Relaxed structures from a DFT study of F on O's site in HfZrO4 (Cmmm)

They can include metastable forms and reference structures, such as a clean host or a free molecule. Learned potentials proposed many of the starting structures, and made any amorphous part.

A periodic cell (FHf12O47Zr12, charge +1), relaxed in r2SCAN:
72
Lattice="6.855 -6.8707 0 -6.855 -6.8707 0 0 0 -9.7154" pbc="T T T"
O 0.014 -12.426 -8.118
Zr -0.002 -10.301 -8.1
O -3.44 -8.963 -8.112
O 3.423 -8.983 -8.096
O -0.015 -8.186 -8.094
Zr 3.384 -6.872 -8.082
O -0.015 -5.554 -8.094
O -3.439 -4.779 -8.111
O 3.423 -4.76 -8.096
Zr -0.002 -3.432 -8.099
O 0.015 -1.314 -8.119
Zr -3.291 -6.874 -8.014
O -1.351 -10.307 -6.482
O 1.343 -10.307 -6.481
Hf 3.422 -10.309 -6.478
Hf -6.848 -6.868 -6.488
O -4.755 -6.871 -6.516
Hf 0.036 -6.869 -6.468
O 2.093 -6.87 -6.459
O 4.783 -6.871 -6.498
O -1.351 -3.433 -6.481
O 1.344 -3.434 -6.481
Hf 3.423 -3.437 -6.476
O -2.07 -6.872 -6.439
O 0.022 -12.427 -4.86
Zr -0.005 -10.308 -4.86
O -3.44 -8.976 -4.86
O 3.432 -8.985 -4.86
O 0.01 -8.194 -4.86
Zr -3.509 -6.872 -4.86
Zr 3.485 -6.874 -4.86
O 0.009 -5.547 -4.86
O -3.439 -4.767 -4.86
O 3.432 -4.756 -4.86
Zr -0.005 -3.433 -4.86
O 0.022 -1.313 -4.86
O -2.07 -6.872 -3.282
Hf 0.037 -6.871 -3.253
O 2.093 -6.871 -3.261
O -1.35 -10.307 -3.238
O 1.344 -10.306 -3.239
Hf 3.423 -10.308 -3.24
Hf -6.847 -6.871 -3.23
O -4.755 -6.871 -3.204
O 4.783 -6.871 -3.223
O -1.351 -3.433 -3.238
O 1.343 -3.434 -3.239
Hf 3.423 -3.435 -3.241
Zr -3.289 -6.873 -1.704
O 0.015 -12.426 -1.602
Zr -0.001 -10.302 -1.621
O -3.44 -8.963 -1.609
O 3.423 -8.983 -1.624
O -0.015 -8.187 -1.627
Zr 3.385 -6.872 -1.638
O -0.015 -5.554 -1.627
O -3.439 -4.78 -1.609
O 3.422 -4.759 -1.624
Zr -0.001 -3.436 -1.62
O 0.015 -1.314 -1.601
O -1.351 -10.313 -0.002
O 1.344 -10.293 -0.002
Hf 3.423 -10.303 -0.001
F -4.793 -6.871 -0.001
O -2.096 -6.87 -0.002
Hf 0.003 -6.867 -0.002
O 2.068 -6.87 -0.003
O 4.734 -6.87 -0.002
Hf 6.711 -6.867 -0.002
O -1.351 -3.429 -0.003
O 1.344 -3.449 -0.002
Hf 3.423 -3.443 -0.002

A periodic cell (FHf12O47Zr12, charge -1), relaxed in r2SCAN:
72
Lattice="6.855 -6.8707 0 -6.855 -6.8707 0 0 0 -9.7154" pbc="T T T"
O 1.331 -10.288 -9.714
Hf -3.434 -9.999 -9.714
O 2.07 -6.891 -9.714
Hf 0.004 -6.824 -9.714
O -1.988 -6.603 -9.714
O 1.363 -3.34 -9.714
Zr -3.398 -6.968 -8.179
O -0.069 -12.392 -8.101
Zr -0.014 -10.274 -8.095
O 3.422 -8.981 -8.085
O -0.022 -8.165 -8.096
Zr 3.357 -6.828 -8.075
O 0.081 -5.515 -8.075
O -3.438 -4.76 -8.113
O 3.408 -4.749 -8.14
Zr 0.016 -3.414 -8.095
O 0.064 -1.281 -8.136
O -3.331 -9 -7.883
O -1.326 -10.353 -6.456
O 1.348 -10.299 -6.489
O -4.776 -6.876 -6.489
O -2.07 -6.893 -6.486
Hf -0.026 -6.851 -6.469
O 4.78 -6.885 -6.503
Hf -6.824 -6.846 -6.483
Hf -3.428 -3.495 -6.5
Hf 3.435 -3.547 -6.466
O -1.336 -3.416 -6.495
O 1.344 -3.437 -6.463
O 2.077 -6.887 -6.447
O 0.026 -12.415 -4.857
Zr 0.012 -10.291 -4.858
O -3.429 -9.038 -4.857
O 3.441 -9.032 -4.857
O 0.009 -8.187 -4.856
Zr 3.479 -6.964 -4.856
Zr -3.433 -6.947 -4.858
O -0.026 -5.527 -4.857
O 3.453 -4.85 -4.857
O -3.418 -4.794 -4.857
Zr -0.007 -3.411 -4.857
O -0.023 -1.304 -4.858
O -1.325 -10.35 -3.256
O 2.077 -6.884 -3.268
O 1.345 -3.44 -3.254
O 1.349 -10.301 -3.226
O -4.777 -6.878 -3.224
O -2.07 -6.893 -3.226
Hf -0.025 -6.85 -3.245
O 4.78 -6.888 -3.211
Hf -6.823 -6.844 -3.234
Hf -3.425 -3.496 -3.215
Hf 3.439 -3.547 -3.248
O -1.335 -3.414 -3.219
O -3.345 -9 -1.831
O -0.071 -12.392 -1.614
Zr -0.009 -10.274 -1.619
O 3.419 -8.981 -1.629
O -0.02 -8.165 -1.617
Zr 3.357 -6.828 -1.637
O 0.079 -5.515 -1.637
O -3.439 -4.759 -1.601
O 3.407 -4.75 -1.575
Zr 0.021 -3.414 -1.62
O 0.065 -1.281 -1.578
Zr -3.398 -6.968 -1.537
Hf 3.428 -10.298 0
O -1.355 -10.215 -0.001
O 4.712 -6.895 0
Hf 6.662 -6.826 0
F -4.94 -6.427 -0.002
O -1.326 -3.411 0

A periodic cell (FHf12O47Zr12, atomic moments summing to 0.8 μB), relaxed in r2SCAN:
72
Lattice="6.855 -6.8707 0 -6.855 -6.8707 0 0 0 -9.7154" pbc="T T T"
O 2.064 -6.871 -9.713
O -0.012 -12.42 -8.121
Zr -0.002 -10.308 -8.098
O -3.421 -8.974 -8.106
O 3.42 -8.984 -8.099
O -0.001 -8.193 -8.095
Zr 3.388 -6.871 -8.084
O -0.001 -5.548 -8.095
O -3.421 -4.768 -8.106
O 3.421 -4.757 -8.098
Zr -0.002 -3.433 -8.098
O -0.012 -1.321 -8.121
Zr -3.266 -6.871 -7.981
O -4.81 -6.87 -6.587
O -1.352 -10.3 -6.48
O 1.343 -10.311 -6.485
Hf 3.422 -10.309 -6.477
Hf -6.837 -6.871 -6.482
Hf 0.033 -6.871 -6.467
O 2.104 -6.871 -6.46
O 4.779 -6.871 -6.507
O -1.351 -3.441 -6.48
O 1.342 -3.43 -6.485
Hf 3.422 -3.433 -6.477
O -2.016 -6.871 -6.395
O -0.009 -12.418 -4.858
Zr -0.004 -10.302 -4.859
O -3.463 -8.989 -4.86
O 3.442 -8.982 -4.86
O 0.042 -8.199 -4.859
Zr -3.537 -6.871 -4.877
Zr 3.49 -6.871 -4.86
O 0.042 -5.542 -4.859
O -3.463 -4.752 -4.86
O 3.442 -4.759 -4.86
Zr -0.004 -3.438 -4.859
O -0.009 -1.323 -4.858
O -2.034 -6.871 -3.296
Hf 0.026 -6.87 -3.255
O 2.099 -6.871 -3.265
O -1.35 -10.301 -3.238
O 1.344 -10.31 -3.236
Hf -6.84 -6.871 -3.234
O 4.776 -6.871 -3.21
Hf -3.432 -3.439 -3.243
O -1.351 -3.44 -3.237
O 1.344 -3.432 -3.236
Hf 3.423 -3.432 -3.244
O -4.803 -6.87 -3.143
Zr -3.287 -6.871 -1.734
O -0.006 -12.42 -1.597
Zr 0.001 -10.307 -1.621
O -3.429 -8.975 -1.614
O 3.416 -8.983 -1.621
O 0.004 -8.191 -1.625
Zr 3.377 -6.871 -1.635
O 0.004 -5.55 -1.625
O -3.429 -4.766 -1.614
O 3.416 -4.758 -1.621
Zr 0.001 -3.434 -1.621
O -0.005 -1.321 -1.597
Hf -3.429 -10.301 -0.001
O -1.35 -10.307 -0.004
O 1.345 -10.304 -0.001
F -4.793 -6.871 -0.009
O -2.086 -6.87 -0.018
Hf -0.015 -6.87 -0.001
O 4.74 -6.87 -0.005
Hf 6.725 -6.871 0
Hf -3.429 -3.44 -0.002
O -1.35 -3.435 -0.004
O 1.345 -3.438 -0.001

A periodic cell (FHf12O47Zr12, charge +1), relaxed in r2SCAN:
72
Lattice="6.855 -6.8707 0 -6.855 -6.8707 0 0 0 -9.7154" pbc="T T T"
O -1.335 -10.325 -9.695
O 1.34 -10.324 -9.695
O -4.79 -6.863 -9.707
O 4.794 -6.865 -9.707
F 0.001 -12.414 -8.101
Zr 0.003 -10.139 -8.098
O -3.414 -8.98 -8.099
O 3.418 -8.981 -8.098
O 0.003 -8.147 -8.098
Zr -3.423 -6.871 -8.097
Zr 3.424 -6.868 -8.097
O 0.002 -5.529 -8.099
O -3.411 -4.757 -8.099
O 3.418 -4.757 -8.099
Zr 0.003 -3.43 -8.099
O 0.003 -1.3 -8.098
O -1.334 -10.323 -6.5
O 1.34 -10.327 -6.501
O -4.79 -6.863 -6.49
O -2.077 -6.861 -6.477
O 2.081 -6.859 -6.478
O 4.794 -6.864 -6.489
Hf 0.001 -6.821 -6.462
Hf -3.424 -3.438 -6.48
O -1.338 -3.422 -6.474
O 1.344 -3.424 -6.475
Hf 3.43 -3.438 -6.478
Hf 0.001 -0.122 -6.394
O 0.003 -12.438 -4.887
Zr 0.004 -10.316 -4.867
O -3.42 -8.981 -4.864
O 3.423 -8.98 -4.865
O 0.004 -8.202 -4.884
Zr -3.425 -6.867 -4.857
Zr 3.429 -6.868 -4.857
O -3.424 -4.757 -4.86
O 3.43 -4.756 -4.86
O 0.002 -5.56 -4.835
Zr 0.003 -3.476 -4.85
O 0.003 -1.338 -4.828
Hf 0.003 -13.688 -3.241
Hf -3.422 -10.3 -3.24
O -1.334 -10.321 -3.24
O 1.34 -10.322 -3.24
Hf 3.427 -10.3 -3.24
O -4.777 -6.86 -3.24
O -2.078 -6.883 -3.241
Hf 0.004 -6.931 -3.24
O 2.083 -6.882 -3.241
O 4.782 -6.861 -3.241
O -1.344 -3.439 -3.241
O 1.349 -3.44 -3.241
O 0.003 -1.336 -1.654
O 0.002 -12.439 -1.594
Zr 0.001 -10.315 -1.614
O -3.419 -8.98 -1.618
O 3.424 -8.98 -1.619
O 0.002 -8.203 -1.598
Zr -3.423 -6.868 -1.622
Zr 3.432 -6.869 -1.621
O 0.002 -5.559 -1.645
O -3.423 -4.757 -1.622
O 3.431 -4.756 -1.622
Zr 0.002 -3.476 -1.632
Hf 0.002 -0.121 -0.086
O -2.076 -6.861 -0.004
O 2.081 -6.86 -0.004
Hf 0.002 -6.821 -0.02
Hf -3.425 -3.438 0
O -1.339 -3.421 -0.008
O 1.344 -3.422 -0.008
Hf 3.429 -3.438 -0.002

A periodic cell (FHf24O95Zr24, charge +1), relaxed in r2SCAN:
144
Lattice="-13.71 0 0 -6.855 -6.8707 9.7154 -6.855 6.8707 9.7154" pbc="T T T"
F -11.645 0.001 0
O -8.957 0 0
Hf -6.85 0 0
O -4.785 0 0
O -2.114 0 0
Hf -0.139 0 0
Zr -3.461 0 1.641
Zr -10.155 0 1.716
O -15.781 0 3.225
Hf -13.692 0 3.234
O -11.603 0.001 3.225
O -8.916 0 3.275
Hf -6.816 0 3.253
O -4.764 0 3.255
Zr -13.709 -3.434 4.858
Zr -6.854 -3.436 4.858
O -17.13 -2.113 4.862
O -10.284 -2.109 4.861
O -13.697 -1.318 4.854
O -6.847 -1.323 4.862
Zr -17.106 0 4.872
Zr -10.312 0 4.903
O -13.697 1.319 4.854
O -6.847 1.323 4.862
O -17.13 2.113 4.862
O -10.284 2.109 4.861
Zr -13.709 3.435 4.858
Zr -6.854 3.437 4.858
Hf -17.139 -3.435 6.474
O -15.056 -3.441 6.477
O -12.362 -3.44 6.477
Hf -10.279 -3.437 6.479
O -8.197 -3.443 6.48
O -5.506 -3.441 6.478
O -15.784 0 6.484
Hf -13.712 0 6.481
O -11.629 0 6.496
O -8.935 0 6.479
Hf -6.847 0 6.479
O -4.763 0 6.473
Hf -17.139 3.435 6.474
O -15.056 3.442 6.478
O -12.361 3.44 6.477
Hf -10.279 3.437 6.479
O -8.197 3.444 6.48
O -5.506 3.44 6.478
O -13.721 -5.555 8.09
O -6.833 -5.556 8.117
O -17.145 -4.779 8.107
O -10.285 -4.764 8.096
Zr -13.707 -3.433 8.096
Zr -6.85 -3.431 8.098
O -17.133 -2.118 8.095
O -10.278 -2.114 8.097
O -13.709 -1.323 8.096
O -6.849 -1.323 8.097
Zr -17.138 0 8.101
Zr -10.269 0 8.112
O -13.709 1.323 8.096
O -6.849 1.323 8.097
O -17.133 2.118 8.094
O -10.277 2.114 8.097
Zr -13.707 3.433 8.096
Zr -6.85 3.431 8.098
O -17.145 4.779 8.107
O -10.286 4.764 8.096
O -13.721 5.555 8.09
O -6.833 5.557 8.117
O -19.214 -3.432 9.716
Hf -17.134 -3.43 9.716
O -15.054 -3.443 9.716
O -12.363 -3.444 9.716
Hf -10.282 -3.435 9.716
O -8.199 -3.448 9.716
Hf -20.554 0 9.716
O -18.478 0 9.716
O -15.79 0 9.716
Hf -13.709 0 9.716
O -11.624 0 9.716
O -8.925 0 9.716
O -19.214 3.432 9.716
Hf -17.134 3.429 9.716
O -15.054 3.443 9.716
O -12.363 3.444 9.716
Hf -10.282 3.436 9.716
O -8.199 3.449 9.716
O -20.543 -5.556 11.314
O -13.721 -5.555 11.341
O -17.145 -4.779 11.325
O -10.285 -4.764 11.335
Zr -20.56 -3.431 11.334
Zr -13.707 -3.433 11.335
O -17.133 -2.118 11.337
O -10.277 -2.114 11.334
O -20.559 -1.323 11.334
O -13.709 -1.323 11.335
Zr -17.138 0 11.33
Zr -10.269 0 11.319
O -20.559 1.323 11.334
O -13.709 1.324 11.335
O -17.133 2.118 11.337
O -10.277 2.114 11.334
Zr -20.56 3.432 11.334
Zr -13.707 3.433 11.335
O -17.145 4.779 11.325
O -10.286 4.764 11.335
O -20.542 5.557 11.314
O -13.721 5.555 11.341
O -15.784 0 12.947
O -11.629 0 12.935
O -21.907 -3.443 12.951
O -19.216 -3.441 12.953
Hf -17.138 -3.435 12.957
O -15.056 -3.441 12.954
O -12.362 -3.44 12.954
Hf -10.279 -3.437 12.953
O -22.645 0 12.953
Hf -20.557 0 12.952
O -18.473 0 12.958
Hf -13.712 0 12.951
O -21.907 3.444 12.951
O -19.216 3.441 12.953
Hf -17.139 3.435 12.958
O -15.057 3.442 12.954
O -12.362 3.44 12.954
Hf -10.279 3.437 12.953
Zr -10.313 0 14.528
O -17.13 -2.113 14.569
O -10.284 -2.109 14.571
O -20.557 -1.323 14.57
O -13.697 -1.318 14.578
Zr -17.105 0 14.56
O -20.557 1.323 14.57
O -13.697 1.319 14.577
O -17.13 2.113 14.569
O -10.284 2.109 14.571
O -22.626 0 16.157
Hf -20.526 0 16.178
O -18.474 0 16.176
O -15.781 0 16.206
Hf -13.691 0 16.197
O -11.603 0 16.207
Zr -23.865 0 17.716
Zr -17.171 0 17.791

A periodic cell (FHf24O95Zr24, charge -1), relaxed in r2SCAN:
144
Lattice="-13.71 0 0 -6.855 -6.8707 9.7154 -6.855 6.8707 9.7154" pbc="T T T"
Zr -10.249 -0.079 1.535
Zr -3.493 0.011 1.653
O -15.792 -0.022 3.218
Hf -13.688 0.025 3.233
O -11.637 0.015 3.217
O -8.917 -0.013 3.219
Hf -6.874 0.023 3.239
O -4.778 -0.016 3.265
Zr -10.282 -0.016 4.804
O -13.7 1.343 4.843
O -3.415 2.087 4.789
Zr -13.71 -3.409 4.86
Zr -6.846 -3.41 4.861
O -17.131 -2.118 4.868
O -10.282 -2.123 4.858
O -13.717 -1.298 4.856
O -6.846 -1.302 4.867
Zr -17.109 -0.025 4.865
O -6.866 1.349 4.856
O -10.272 2.111 4.857
Hf -17.134 -3.458 6.513
O -15.049 -3.424 6.481
O -12.361 -3.396 6.469
Hf -10.276 -3.407 6.477
O -8.195 -3.398 6.477
O -5.507 -3.428 6.484
O -15.779 0.041 6.483
Hf -13.694 0.031 6.475
O -11.621 0.015 6.464
O -8.933 0.013 6.464
Hf -6.854 0.029 6.471
O -4.768 0.04 6.472
Hf -17.131 3.33 6.471
O -15.039 3.396 6.46
Hf -10.28 3.439 6.463
O -5.511 3.425 6.47
O -12.36 3.465 6.481
O -8.194 3.484 6.491
O -17.076 4.76 7.885
O -13.635 -5.513 8.069
O -6.924 -5.515 8.092
O -17.149 -4.738 8.112
O -10.286 -4.749 8.1
Zr -13.703 -3.409 8.094
Zr -6.849 -3.4 8.095
O -17.132 -2.085 8.085
O -10.277 -2.095 8.106
O -13.694 -1.295 8.088
O -6.86 -1.291 8.093
Zr -10.276 0.015 8.082
Zr -17.136 0.063 8.107
O -13.703 1.349 8.103
O -6.849 1.355 8.103
O -17.14 2.146 8.142
O -10.274 2.126 8.094
Zr -13.721 3.464 8.096
Zr -6.839 3.462 8.096
O -10.293 4.768 8.099
O -13.714 5.577 8.104
O -6.802 5.594 8.143
O -11.631 -6.852 9.716
O -9.003 -6.866 9.716
Hf -13.702 -6.812 9.716
Hf -7.047 -6.81 9.715
O -15.7 -6.593 9.717
F -18.644 -6.422 9.714
O -19.225 -3.396 9.715
Hf -17.129 -3.417 9.716
O -15.039 -3.403 9.715
O -12.358 -3.406 9.716
Hf -10.281 -3.426 9.716
O -8.2 -3.413 9.716
O -18.488 0.004 9.715
O -15.78 0.006 9.716
Hf -13.701 0.02 9.715
O -11.619 0.02 9.716
O -8.933 0.022 9.716
Hf -6.855 0.025 9.716
O -12.367 3.438 9.716
Hf -10.286 3.448 9.716
O -19.204 3.531 9.716
O -15.061 3.538 9.715
O -8.194 3.462 9.715
Hf -17.141 3.744 9.715
O -20.634 -5.515 11.339
O -17.149 -4.738 11.319
O -10.286 -4.749 11.332
Zr -20.559 -3.4 11.336
Zr -13.703 -3.409 11.338
O -17.132 -2.085 11.346
O -10.277 -2.095 11.325
O -20.569 -1.291 11.338
O -13.694 -1.295 11.343
Zr -10.275 0.015 11.349
Zr -17.137 0.063 11.324
O -13.703 1.349 11.328
O -20.559 1.355 11.328
O -17.141 2.147 11.29
O -10.274 2.126 11.337
Zr -20.55 3.461 11.335
Zr -13.722 3.464 11.335
O -10.292 4.768 11.332
O -20.512 5.594 11.288
O -13.714 5.577 11.327
O -13.634 -5.513 11.362
O -17.071 4.76 11.546
Hf -17.135 -3.458 12.918
O -19.217 -3.427 12.948
O -15.779 0.041 12.948
O -21.905 3.483 12.94
O -12.36 3.465 12.95
O -21.905 -3.398 12.953
O -15.049 -3.424 12.95
O -12.361 -3.395 12.962
Hf -10.277 -3.407 12.954
O -22.643 0.013 12.968
Hf -20.564 0.028 12.96
O -18.478 0.041 12.959
Hf -13.694 0.031 12.956
O -11.621 0.015 12.967
Hf -17.131 3.331 12.96
O -19.221 3.427 12.961
O -15.039 3.395 12.972
Hf -10.281 3.439 12.968
Zr -20.557 -3.411 14.569
Zr -13.71 -3.408 14.571
O -23.991 -2.123 14.574
O -17.13 -2.117 14.563
O -20.555 -1.302 14.565
O -13.716 -1.297 14.575
Zr -23.993 -0.017 14.627
Zr -17.109 -0.025 14.567
O -20.575 1.349 14.575
O -13.7 1.343 14.588
O -23.983 2.111 14.574
O -17.124 2.087 14.641
O -22.627 -0.013 16.212
Hf -20.584 0.022 16.192
O -18.488 -0.015 16.166
O -15.792 -0.023 16.213
Hf -13.688 0.026 16.197
O -11.637 0.015 16.216
Zr -17.203 0.011 17.778
Zr -23.957 -0.079 17.895

A periodic cell (FHf12O47Zr12, charge +1), relaxed in HSE06:
72
Lattice="6.855 -6.8707 0 -6.855 -6.8707 0 0 0 -9.7154" pbc="T T T"
O 0.014 -12.419 -8.118
Zr -0.002 -10.301 -8.1
O -3.44 -8.956 -8.112
O 3.423 -8.976 -8.096
O -0.015 -8.193 -8.094
Zr 3.384 -6.872 -8.082
O -0.015 -5.547 -8.094
O -3.439 -4.786 -8.111
O 3.423 -4.766 -8.096
Zr -0.002 -3.432 -8.099
O 0.015 -1.321 -8.119
Zr -3.291 -6.874 -8.014
O -1.338 -10.307 -6.481
O 1.331 -10.307 -6.481
Hf 3.422 -10.309 -6.478
Hf -6.848 -6.868 -6.488
O -4.743 -6.871 -6.516
Hf 0.036 -6.869 -6.468
O 2.105 -6.87 -6.459
O 4.771 -6.871 -6.498
O -1.339 -3.433 -6.481
O 1.331 -3.434 -6.481
Hf 3.423 -3.437 -6.476
O -2.082 -6.872 -6.439
O 0.022 -12.42 -4.86
Zr -0.005 -10.308 -4.86
O -3.44 -8.969 -4.86
O 3.432 -8.978 -4.86
O 0.01 -8.2 -4.86
Zr -3.509 -6.872 -4.86
Zr 3.485 -6.874 -4.86
O 0.009 -5.54 -4.86
O -3.439 -4.774 -4.86
O 3.432 -4.763 -4.86
Zr -0.005 -3.433 -4.86
O 0.022 -1.32 -4.86
O -2.083 -6.872 -3.282
Hf 0.037 -6.871 -3.253
O 2.105 -6.871 -3.261
O -1.338 -10.307 -3.238
O 1.331 -10.306 -3.239
Hf 3.423 -10.308 -3.24
Hf -6.847 -6.871 -3.23
O -4.743 -6.871 -3.204
O 4.771 -6.871 -3.223
O -1.338 -3.433 -3.238
O 1.331 -3.434 -3.239
Hf 3.423 -3.435 -3.241
Zr -3.289 -6.873 -1.704
O 0.015 -12.419 -1.602
Zr -0.001 -10.302 -1.621
O -3.44 -8.956 -1.609
O 3.423 -8.976 -1.624
O -0.015 -8.193 -1.627
Zr 3.385 -6.872 -1.638
O -0.015 -5.547 -1.627
O -3.439 -4.786 -1.609
O 3.422 -4.766 -1.624
Zr -0.001 -3.436 -1.62
O 0.015 -1.321 -1.601
O -1.338 -10.313 -0.002
O 1.332 -10.293 -0.002
Hf 3.423 -10.303 -0.001
F -4.78 -6.871 -0.001
O -2.108 -6.87 -0.002
Hf 0.003 -6.867 -0.002
O 2.08 -6.87 -0.003
O 4.722 -6.87 -0.002
Hf 6.711 -6.867 -0.002
O -1.338 -3.429 -0.003
O 1.331 -3.449 -0.002
Hf 3.423 -3.443 -0.002

A periodic cell (FHf12O47Zr12, charge -1), relaxed in HSE06:
72
Lattice="6.855 -6.8707 0 -6.855 -6.8707 0 0 0 -9.7154" pbc="T T T"
O 1.319 -10.293 -9.714
Hf -3.436 -9.989 -9.714
Hf 0.003 -6.823 -9.714
O -2.007 -6.608 -9.714
O 1.351 -3.343 -9.714
Zr -3.393 -6.97 -8.169
O -0.067 -12.387 -8.102
Zr -0.013 -10.275 -8.096
O 3.421 -8.974 -8.087
O -0.022 -8.174 -8.099
Zr 3.358 -6.828 -8.073
O 0.076 -5.508 -8.078
O -3.436 -4.765 -8.109
O 3.409 -4.757 -8.137
Zr 0.017 -3.416 -8.095
O 0.066 -1.289 -8.135
O -3.336 -8.991 -7.881
O -1.313 -10.348 -6.457
O 1.335 -10.3 -6.489
O -4.765 -6.875 -6.486
O -2.077 -6.892 -6.481
Hf -0.025 -6.851 -6.471
O 4.767 -6.886 -6.5
Hf -6.823 -6.846 -6.482
Hf 3.434 -3.553 -6.467
Hf -3.428 -3.493 -6.5
O -1.324 -3.414 -6.495
O 1.33 -3.435 -6.463
O 2.088 -6.886 -6.45
O 0.025 -12.408 -4.857
Zr 0.013 -10.291 -4.858
O -3.428 -9.032 -4.857
O 3.438 -9.021 -4.857
O 0.01 -8.192 -4.857
Zr 3.474 -6.963 -4.857
Zr -3.432 -6.946 -4.858
O -0.025 -5.521 -4.857
O 3.451 -4.859 -4.857
O -3.416 -4.799 -4.857
Zr -0.006 -3.413 -4.857
O -0.021 -1.311 -4.857
O -1.313 -10.345 -3.256
O 2.089 -6.884 -3.265
O 1.331 -3.437 -3.253
O 1.336 -10.301 -3.225
O -4.766 -6.875 -3.228
O -2.078 -6.892 -3.232
Hf -0.025 -6.851 -3.243
O 4.767 -6.888 -3.215
Hf -6.823 -6.845 -3.234
Hf 3.437 -3.554 -3.247
Hf -3.427 -3.493 -3.214
O -1.323 -3.413 -3.219
O -3.347 -8.991 -1.833
O -0.068 -12.387 -1.613
Zr -0.01 -10.275 -1.618
O 3.419 -8.974 -1.627
O -0.021 -8.173 -1.615
Zr 3.358 -6.828 -1.64
O 0.076 -5.508 -1.636
O -3.436 -4.765 -1.605
O 3.409 -4.758 -1.578
Zr 0.02 -3.415 -1.62
O 0.066 -1.289 -1.579
Zr -3.392 -6.97 -1.546
Hf 3.428 -10.301 0.001
O -1.344 -10.215 0
O 2.081 -6.887 0.001
O 4.7 -6.895 0.001
Hf 6.656 -6.828 0
F -4.919 -6.426 -0.001
O -1.313 -3.412 0

A periodic cell (FHf12O47Zr12, net moment 1 μB), relaxed in HSE06:
72
Lattice="6.855 -6.8707 0 -6.855 -6.8707 0 0 0 -9.7154" pbc="T T T"
Hf -3.426 -3.438 -9.713
O -0.009 -12.415 -8.124
Zr 0.007 -10.303 -8.102
O -3.441 -8.972 -8.102
O 3.418 -8.972 -8.103
O 0.026 -8.202 -8.1
Zr 3.36 -6.87 -8.085
O 0.026 -5.538 -8.101
O -3.44 -4.769 -8.102
O 3.419 -4.768 -8.103
Zr 0.006 -3.437 -8.101
O -0.007 -1.325 -8.124
Zr -3.332 -6.871 -7.966
O -1.335 -10.304 -6.487
O 1.329 -10.312 -6.477
Hf 3.423 -10.303 -6.483
O -4.847 -6.867 -6.484
Hf 0.041 -6.87 -6.474
O 2.118 -6.869 -6.453
O 4.751 -6.87 -6.507
Hf 6.841 -6.87 -6.48
O -1.335 -3.435 -6.487
O 1.329 -3.428 -6.477
Hf 3.424 -3.439 -6.482
O -1.983 -6.868 -6.408
O -0.033 -12.41 -4.854
Zr -0.01 -10.305 -4.857
O -3.431 -8.986 -4.868
O 3.438 -8.977 -4.858
O 0.04 -8.207 -4.854
Zr -3.465 -6.871 -4.939
Zr 3.496 -6.871 -4.858
O 0.04 -5.533 -4.854
O -3.43 -4.755 -4.869
O 3.439 -4.764 -4.857
Zr -0.01 -3.435 -4.858
O -0.032 -1.33 -4.854
O -2.046 -6.871 -3.256
Hf 0.036 -6.87 -3.251
O 2.114 -6.87 -3.261
Hf -3.432 -10.299 -3.244
O -1.339 -10.294 -3.233
O 1.332 -10.32 -3.242
Hf -6.82 -6.87 -3.235
O -4.767 -6.87 -3.206
O 4.768 -6.871 -3.215
Hf -3.433 -3.442 -3.245
O -1.339 -3.446 -3.233
O 1.332 -3.42 -3.243
Zr -3.302 -6.87 -1.736
O -0.001 -12.414 -1.6
Zr 0.004 -10.3 -1.623
O -3.443 -8.964 -1.613
O 3.421 -8.98 -1.622
O 0.016 -8.202 -1.626
Zr 3.38 -6.871 -1.638
O 0.015 -5.538 -1.626
O -3.442 -4.775 -1.613
O 3.421 -4.762 -1.623
Zr 0.005 -3.44 -1.623
O -0.001 -1.326 -1.6
O -2.1 -6.871 -0.051
Hf -3.426 -10.303 0
O -1.334 -10.298 -0.004
O 1.336 -10.31 -0.005
F -4.8 -6.87 -0.038
Hf -0.038 -6.87 -0.002
O 2.077 -6.87 -0.009
O 4.717 -6.871 -0.001
Hf 6.7 -6.869 -0.004
O -1.334 -3.441 -0.004
O 1.336 -3.43 -0.004

A periodic cell (FHf12O47Zr12, net moment 1 μB), relaxed in HSE06:
72
Lattice="6.855 -6.8707 0 -6.855 -6.8707 0 0 0 -9.7154" pbc="T T T"
O -0.024 -12.41 -8.123
Zr -0.001 -10.307 -8.099
O -3.427 -8.97 -8.1
O 3.421 -8.976 -8.102
O 0.012 -8.201 -8.099
Zr 3.384 -6.871 -8.084
O 0.012 -5.54 -8.099
O -3.427 -4.772 -8.1
O 3.42 -4.766 -8.102
Zr -0.001 -3.434 -8.099
O -0.024 -1.331 -8.123
Zr -3.303 -6.871 -7.972
O -4.824 -6.871 -6.597
O -1.337 -10.299 -6.48
O 1.331 -10.314 -6.482
Hf 3.423 -10.302 -6.477
Hf -6.843 -6.871 -6.481
O -1.998 -6.871 -6.46
Hf 0.047 -6.871 -6.471
O 2.122 -6.871 -6.461
O 4.757 -6.871 -6.502
O -1.337 -3.442 -6.48
O 1.33 -3.427 -6.482
Hf 3.423 -3.439 -6.477
O -0.018 -12.411 -4.856
Zr -0.005 -10.305 -4.859
O -3.447 -8.988 -4.863
O 3.437 -8.974 -4.858
O 0.043 -8.207 -4.859
Zr -3.49 -6.871 -4.886
Zr 3.489 -6.871 -4.859
O 0.044 -5.534 -4.859
O -3.447 -4.753 -4.863
O 3.437 -4.768 -4.858
Zr -0.005 -3.436 -4.859
O -0.018 -1.33 -4.856
Hf 0.037 -6.871 -3.253
O 2.117 -6.871 -3.257
O -1.337 -10.297 -3.238
O 1.331 -10.315 -3.238
Hf 3.423 -10.308 -3.243
Hf -6.83 -6.871 -3.231
O -2.023 -6.871 -3.242
O 4.763 -6.87 -3.217
O -1.337 -3.445 -3.238
O 1.331 -3.426 -3.237
Hf 3.423 -3.433 -3.244
O -4.798 -6.871 -3.134
Zr -3.301 -6.871 -1.735
O -0.017 -12.411 -1.595
Zr 0.001 -10.305 -1.621
O -3.43 -8.968 -1.617
O 3.42 -8.977 -1.619
O 0.011 -8.2 -1.623
Zr 3.383 -6.871 -1.635
O 0.011 -5.541 -1.623
O -3.431 -4.774 -1.617
O 3.42 -4.764 -1.619
Zr 0.001 -3.435 -1.621
O -0.017 -1.33 -1.595
Hf -3.429 -10.3 -0.001
O -1.337 -10.299 -0.003
O 1.333 -10.311 -0.001
F -4.797 -6.871 -0.01
O -2.108 -6.871 -0.01
Hf -0.023 -6.87 -0.002
O 2.077 -6.871 -0.004
O 4.723 -6.871 -0.003
Hf 6.708 -6.871 0.001
Hf -3.429 -3.442 -0.002
O -1.337 -3.442 -0.003
O 1.333 -3.431 -0.001
